Crystal record: ScIn2Ga2N5 (Imm2)

The starting structure is that of InN (F-43m), with 2/5 of the In replaced by Ga and 1/5 of the In replaced by Sc in one ordered arrangement.

The geometry is from PBEsol (VASP, 520 eV cutoff) under symmetry constraints. Single-point runs followed with the hybrid HSE06 (VASP). Values from the machine-learned potential PET-OMAD-S and r2SCAN (VASP) follow a separate relaxation.

Computing times, on virtual CPUs of a shared Intel Xeon server
Method | k-points | One run
PBEsol (VASP) | 8×8×8 | 2.8 min on 2 CPUs
r2SCAN (VASP) | 8×8×8 | 3.4 min on 4 CPUs
mTASK (VASP) | 8×8×8 | 33 min on 2 CPUs
HSE06 (VASP) | 5×5×5 | 33 min on 16 CPUs
PET-OMAD-S | n/a | under 1 s on 1 CPU
One run is the wall time to compute the 10-atom cell from scratch, at fixed geometry with those k-points, plus any analysis of its bands, orbitals and charges, which differs between methods.

The crystal is orthorhombic (Imm2). Its primitive cell in POSCAR format:
ScIn2Ga2N5
1.0
0 -3.3668 0
-3.3595 0 0
1.6798 -1.6834 -11.9423
N Sc Ga In
5 1 2 2
Direct
0.8537 0.6463 0.2927
0.2422 0.2578 0.5157
0.6551 0.8449 0.6899
0.044 0.456 0.9121
0.4556 0.0444 0.0887
0.4042 0.5958 0.1916
0.9999 0.0001 0.0003
0.1985 0.8015 0.603
0.7977 0.2023 0.4046
0.5993 0.4007 0.8015

Sc has 4 N at 2.07 to 2.08 Å; In has 4 N at 2.14 to 2.15 Å; Ga has 4 N at 1.98 to 1.99 Å.

Property | PBEsol | HSE06 | PET-OMAD-S | r2SCAN
Band gap (eV) | 0.74 | 1.86 | n/a | 1.10
Formation energy (eV/atom) | −0.548 | n/a | −0.548 | n/a
Volume per atom (Å³) | 13.51 | n/a | 13.51 | 13.65
Bulk modulus (GPa) | 155 | n/a | 150 | 159
Harmonic-mean electron mass (m_e) | 0.142 | n/a | n/a | n/a
Harmonic-mean hole mass (m_e) | 0.59 | n/a | n/a | n/a
Shear modulus (GPa) | 61 | n/a | 59 | 65
Debye temperature from elasticity (K) | 448 | n/a | 440 | 464

In PBEsol the gap is indirect; the valence edge is mainly N p.

At 0 K, PBEsol finds no imaginary vibration at the zone centre.